Relaxed structures: MgY4Ag5

One point defect at a time was put into MgY4Ag5: Ag vacancy (site 1 of 3); Ag vacancy (site 3 of 3); Ag interstitial. The perfect cell has 40 atoms. Its lattice was held, and the atoms relaxed.

MgY4Ag5 (P4/mmm), relaxed in r2SCAN:
{"group": "P4/mmm", "cell": {"a": 3.594, "c": 17.662}, "sites": [["Ag", "1d", 0.5, 0.5, 0.5], ["Ag", "2h", 0.5, 0.5, 0.0868], ["Ag", "2h", 0.5, 0.5, 0.2934], ["Mg", "1a", 0, 0, 0], ["Y", "2g", 0, 0, 0.1902], ["Y", "2g", 0, 0, 0.3966]]}

MgY4Ag5 (P4/mmm), relaxed in PBEsol:
{"group": "P4/mmm", "cell": {"a": 3.55, "c": 17.503}, "sites": [["Ag", "1d", 0.5, 0.5, 0.5], ["Ag", "2h", 0.5, 0.5, 0.0873], ["Ag", "2h", 0.5, 0.5, 0.2937], ["Mg", "1a", 0, 0, 0], ["Y", "2g", 0, 0, 0.1903], ["Y", "2g", 0, 0, 0.3967]]}

MgY4Ag5 (P4/mmm), relaxed in r2SCAN+D3(BJ)-ATM:
{"group": "P4/mmm", "cell": {"a": 3.577, "c": 17.583}, "sites": [["Ag", "1d", 0.5, 0.5, 0.5], ["Ag", "2h", 0.5, 0.5, 0.0865], ["Ag", "2h", 0.5, 0.5, 0.2933], ["Mg", "1a", 0, 0, 0], ["Y", "2g", 0, 0, 0.19], ["Y", "2g", 0, 0, 0.3966]]}

A neutral Ag vacancy (site 1 of 3) in MgY4Ag5 (P4/mmm), 40-atom cell, relaxed in r2SCAN:
{"group": "I4/mmm", "cell": {"a": 7.187, "c": 35.325}, "sites": [["Ag", "2a", 0, 0, 0], ["Ag", "4c", 0, 0.5, 0], ["Ag", "4e", 0, 0, 0.1001], ["Ag", "4e", 0, 0, 0.2074], ["Ag", "4e", 0, 0, 0.2948], ["Ag", "4e", 0, 0, 0.3959], ["Ag", "8g", 0, 0.5, 0.1027], ["Ag", "8g", 0, 0.5, 0.2063], ["Mg", "8f", 0.25, 0.25, 0.25], ["Y", "16m", 0.2475, 0.2475, 0.4493], ["Y", "16m", 0.2487, 0.2487, 0.1545]]}

A neutral Ag vacancy (site 1 of 3) in MgY4Ag5 (P4/mmm), 40-atom cell, relaxed in PBEsol:
{"group": "I4/mmm", "cell": {"a": 7.101, "c": 35.005}, "sites": [["Ag", "2a", 0, 0, 0], ["Ag", "4c", 0, 0.5, 0], ["Ag", "4e", 0, 0, 0.0999], ["Ag", "4e", 0, 0, 0.2071], ["Ag", "4e", 0, 0, 0.295], ["Ag", "4e", 0, 0, 0.3959], ["Ag", "8g", 0, 0.5, 0.1025], ["Ag", "8g", 0, 0.5, 0.2061], ["Mg", "8f", 0.25, 0.25, 0.25], ["Y", "16m", 0.2473, 0.2473, 0.4493], ["Y", "16m", 0.2485, 0.2485, 0.1544]]}

A neutral Ag vacancy (site 1 of 3) in MgY4Ag5 (P4/mmm), 40-atom cell, relaxed in r2SCAN+D3(BJ)-ATM:
{"group": "I4/mmm", "cell": {"a": 7.153, "c": 35.166}, "sites": [["Ag", "2a", 0, 0, 0], ["Ag", "4c", 0, 0.5, 0], ["Ag", "4e", 0, 0, 0.1], ["Ag", "4e", 0, 0, 0.2076], ["Ag", "4e", 0, 0, 0.2947], ["Ag", "4e", 0, 0, 0.3957], ["Ag", "8g", 0, 0.5, 0.1027], ["Ag", "8g", 0, 0.5, 0.2065], ["Mg", "8f", 0.25, 0.25, 0.25], ["Y", "16m", 0.247, 0.247, 0.4493], ["Y", "16m", 0.2485, 0.2485, 0.1545]]}

A neutral Ag vacancy (site 3 of 3) in MgY4Ag5 (P4/mmm), 40-atom cell, relaxed in r2SCAN:
{"group": "I4mm", "cell": {"a": 7.187, "c": 35.325}, "sites": [["Ag", "2a", 0, 0, 0.1045], ["Ag", "2a", 0, 0, 0.2061], ["Ag", "2a", 0, 0, 0.2941], ["Ag", "2a", 0, 0, 0.5007], ["Ag", "2a", 0, 0, 0.6007], ["Ag", "2a", 0, 0, 0.7079], ["Ag", "2a", 0, 0, 0.7954], ["Ag", "2a", 0, 0, 0.8972], ["Ag", "2a", 0, 0, 0.9966], ["Ag", "4b", 0, 0.5, 0.1033], ["Ag", "4b", 0, 0.5, 0.2069], ["Ag", "4b", 0, 0.5, 0.2939], ["Ag", "4b", 0, 0.5, 0.3967], ["Ag", "4b", 0, 0.5, 0.4995], ["Mg", "8c", 0.2496, 0.2496, 0.2504], ["Y", "8c", 0.2471, 0.2471, 0.4472], ["Y", "8c", 0.2477, 0.2477, 0.3461], ["Y", "8c", 0.2486, 0.2486, 0.6549], ["Y", "8c", 0.2487, 0.2487, 0.0512]]}

A neutral Ag vacancy (site 3 of 3) in MgY4Ag5 (P4/mmm), 40-atom cell, relaxed in PBEsol:
{"group": "I4mm", "cell": {"a": 7.101, "c": 35.005}, "sites": [["Ag", "2a", 0, 0, 0.1045], ["Ag", "2a", 0, 0, 0.2059], ["Ag", "2a", 0, 0, 0.2939], ["Ag", "2a", 0, 0, 0.5011], ["Ag", "2a", 0, 0, 0.6006], ["Ag", "2a", 0, 0, 0.7075], ["Ag", "2a", 0, 0, 0.7957], ["Ag", "2a", 0, 0, 0.8975], ["Ag", "2a", 0, 0, 0.9965], ["Ag", "4b", 0, 0.5, 0.1031], ["Ag", "4b", 0, 0.5, 0.2067], ["Ag", "4b", 0, 0.5, 0.2942], ["Ag", "4b", 0, 0.5, 0.3968], ["Ag", "4b", 0, 0.5, 0.4994], ["Mg", "8c", 0.2499, 0.2499, 0.7504], ["Y", "8c", 0.2468, 0.2468, 0.4474], ["Y", "8c", 0.2478, 0.2478, 0.3461], ["Y", "8c", 0.2484, 0.2484, 0.0512], ["Y", "8c", 0.2485, 0.2485, 0.6548]]}

A neutral Ag vacancy (site 3 of 3) in MgY4Ag5 (P4/mmm), 40-atom cell, relaxed in r2SCAN+D3(BJ)-ATM:
{"group": "I4mm", "cell": {"a": 7.153, "c": 35.166}, "sites": [["Ag", "2a", 0, 0, 0.1046], ["Ag", "2a", 0, 0, 0.2062], ["Ag", "2a", 0, 0, 0.2938], ["Ag", "2a", 0, 0, 0.5008], ["Ag", "2a", 0, 0, 0.6007], ["Ag", "2a", 0, 0, 0.708], ["Ag", "2a", 0, 0, 0.7953], ["Ag", "2a", 0, 0, 0.8971], ["Ag", "2a", 0, 0, 0.9965], ["Ag", "4b", 0, 0.5, 0.1033], ["Ag", "4b", 0, 0.5, 0.2071], ["Ag", "4b", 0, 0.5, 0.2938], ["Ag", "4b", 0, 0.5, 0.3966], ["Ag", "4b", 0, 0.5, 0.4994], ["Mg", "8c", 0.2497, 0.2497, 0.2505], ["Y", "8c", 0.2466, 0.2466, 0.4471], ["Y", "8c", 0.2473, 0.2473, 0.346], ["Y", "8c", 0.2485, 0.2485, 0.0512], ["Y", "8c", 0.2485, 0.2485, 0.655]]}

A neutral Ag interstitial in MgY4Ag5 (P4/mmm), 40-atom cell, relaxed in r2SCAN:
41
Lattice="0 7.1874 0 -7.1874 0 0 3.5937 3.5937 17.6623" pbc="T T T"
Mg -0.245 6.999 0.137
Ag -2.225 5.155 1.141
Ag -5.592 1.827 1.402
Ag -1.697 1.969 1.482
Ag -5.238 5.595 1.479
Y -0.243 4.123 2.99
Y -3.176 7 3.22
Y -3.8 3.464 3.327
Y 0.244 7.548 3.489
Ag -1.793 2.027 5.22
Ag 0.867 2.923 5.199
Ag -5.305 5.55 5.214
Ag -4.536 1.122 5.253
Ag -1.676 5.349 5.294
Y 0.209 7.45 7.021
Y -3.717 3.551 7.052
Y -3.223 7.043 7.289
Y -0.156 3.947 7.506
Ag -5.32 8.974 8.934
Ag -1.881 1.958 9.002
Ag -5.235 5.507 8.967
Ag -2.056 5.235 9.269
Y -0.092 7.152 10.628
Y -3.742 3.554 10.849
Y -0.002 3.554 10.844
Y -3.667 7.262 10.847
Ag -1.9 5.339 12.494
Ag 1.71 5.492 12.57
Ag -1.771 8.998 12.562
Ag 1.578 8.845 12.668
Y -3.709 3.544 14.347
Y -0.07 3.628 14.35
Y -0.173 7.105 14.337
Y -3.65 7.191 14.316
Ag 1.589 8.889 16.02
Ag -2.067 5.219 16.157
Ag 1.857 5.454 16.156
Ag -1.771 9.132 16.179
Mg -3.537 7.299 17.515
Mg -0.014 3.822 17.618
Mg -0.243 7.017 17.569

A neutral Ag interstitial in MgY4Ag5 (P4/mmm), 40-atom cell, relaxed in PBEsol:
41
Lattice="0 7.101 0 -7.101 0 0 3.5505 3.5505 17.5027" pbc="T T T"
Mg -0.239 6.931 0.13
Ag -2.194 5.106 1.136
Ag -5.506 1.772 1.402
Ag -1.698 1.946 1.471
Ag -5.165 5.553 1.467
Y -0.212 4.066 2.917
Y -3.142 6.915 3.224
Y -3.746 3.433 3.308
Y 0.223 7.458 3.475
Ag -4.509 1.142 5.221
Ag -1.786 2.009 5.178
Ag 0.815 2.94 5.162
Ag -1.594 5.217 5.248
Ag -5.237 5.506 5.171
Y -3.661 3.525 6.983
Y 0.206 7.351 6.954
Y -3.152 6.953 7.19
Y -0.125 3.878 7.508
Ag -5.191 8.808 8.83
Ag -1.903 1.935 8.937
Ag -5.147 5.488 8.877
Ag -2.043 5.168 9.199
Y -0.087 7.07 10.513
Y 0.005 3.499 10.744
Y -3.729 3.513 10.755
Y -3.61 7.176 10.769
Ag -1.864 5.253 12.36
Ag -1.745 8.907 12.44
Ag 1.662 5.446 12.458
Ag 1.54 8.716 12.563
Y -3.677 3.499 14.203
Y -0.074 3.588 14.215
Y -0.195 7.018 14.213
Y -3.603 7.097 14.183
Ag 1.566 8.772 15.861
Ag -2.045 5.139 16.007
Ag 1.822 5.395 15.991
Ag -1.764 9.036 16.027
Mg -3.504 7.198 17.342
Mg -0.257 6.942 17.41
Mg 0.004 3.764 17.454

A neutral Ag interstitial in MgY4Ag5 (P4/mmm), 40-atom cell, relaxed in r2SCAN+D3(BJ)-ATM:
41
Lattice="0 7.1534 0 -7.1534 0 0 3.5767 3.5767 17.5831" pbc="T T T"
Mg -0.245 6.969 0.134
Ag -2.211 5.134 1.136
Ag -5.559 1.806 1.405
Ag -1.693 1.961 1.47
Ag -5.214 5.577 1.467
Y -0.232 4.099 2.964
Y -3.166 6.972 3.203
Y -3.777 3.454 3.314
Y 0.23 7.503 3.476
Ag -4.522 1.121 5.232
Ag -1.789 2.016 5.198
Ag 0.853 2.916 5.176
Ag -5.277 5.525 5.19
Ag -1.664 5.31 5.264
Y -3.697 3.538 7.019
Y 0.202 7.407 6.991
Y -3.202 7.007 7.25
Y -0.152 3.925 7.483
Ag -5.208 5.487 8.927
Ag -5.284 8.922 8.883
Ag -1.879 1.948 8.962
Ag -2.047 5.211 9.23
Y -0.09 7.122 10.577
Y -3.731 3.536 10.803
Y 0.003 3.536 10.794
Y -3.648 7.232 10.802
Ag -1.888 5.31 12.431
Ag 1.698 5.472 12.515
Ag -1.759 8.961 12.507
Ag 1.565 8.797 12.618
Y -3.694 3.527 14.281
Y -0.069 3.615 14.286
Y -0.179 7.068 14.28
Y -3.628 7.157 14.252
Ag 1.582 8.844 15.947
Ag -2.06 5.189 16.092
Ag 1.848 5.434 16.085
Ag -1.763 9.093 16.108
Mg -3.515 7.266 17.435
Mg -0.006 3.803 17.535
Mg -0.248 6.985 17.495
